Computed properties of Pb2SnGeS6 (Amm2)

Pb2SnGeS6 was modelled from Pb2ZrTiS6 (Amm2; itself made from PbZrO3 by substitution) by replacing Zr by Sn, then replacing Ti by Ge.

Method
PBEsol: plane-wave DFT (VASP), gave the structure
MACE-MPA-0: machine-learned potential, relaxed for itself
r2SCAN: meta-GGA DFT (VASP), at the PBEsol geometry

Computing times, on virtual CPUs of a shared server
Method | k-points | One run
PBEsol (VASP) | 3×4×4 | 3.1 min on 1 CPU
r2SCAN (VASP) | 3×4×4 | 4.5 min on 1 CPU
MACE-MPA-0 | n/a | under 1 s on 1 CPU
One run is the wall time to compute the 10-atom cell from scratch, at fixed geometry with those k-points, plus any analysis of its bands, orbitals and charges, which differs between methods.

The cell's proportions changed by 28% as it relaxed. Spin-orbit coupling is left out of the properties listed below, though the crystal holds Pb. The formation energy's elemental references include the S8 molecule.

Structure
The crystal is orthorhombic (Amm2). Its primitive cell in extended XYZ format, in Å:
10
Lattice="7.3815 0 0 0 3.4858 5.3351 0 -3.4858 5.3351" pbc="T T T"
S 0 -1.821 3.452
S 0 1.821 3.452
S 5.644 0 6.163
S 3.691 -1.96 3.351
S 3.691 1.96 3.351
S 1.737 0 6.163
Ge 0 0 4.71
Sn 3.691 0 4.683
Pb 5.543 0 10.153
Pb 1.838 0 10.153

Sn has 4 S at 2.37 to 2.45 Å; Ge has 4 S at 2.21 to 2.26 Å; Pb has 4 S at 2.81 to 2.83 Å.

Stability
At 0 K, MACE-MPA-0 finds no imaginary vibration in a supercell of 80 atoms.

Properties
Property | PBEsol | MACE-MPA-0 | r2SCAN
Band gap (eV) | 1.17 | n/a | 1.67
Formation energy (eV/atom) | −0.371 | −0.372 | n/a
Volume per atom (Å³) | 27.45 | 31.56 | n/a
Bulk modulus (GPa) | n/a | 14 | n/a
Harmonic-mean electron mass (m_e) | 0.206 | n/a | 0.230

In PBEsol the gap is direct; the valence edge is mainly S p; the conduction edge is mainly S p, Sn s and S s.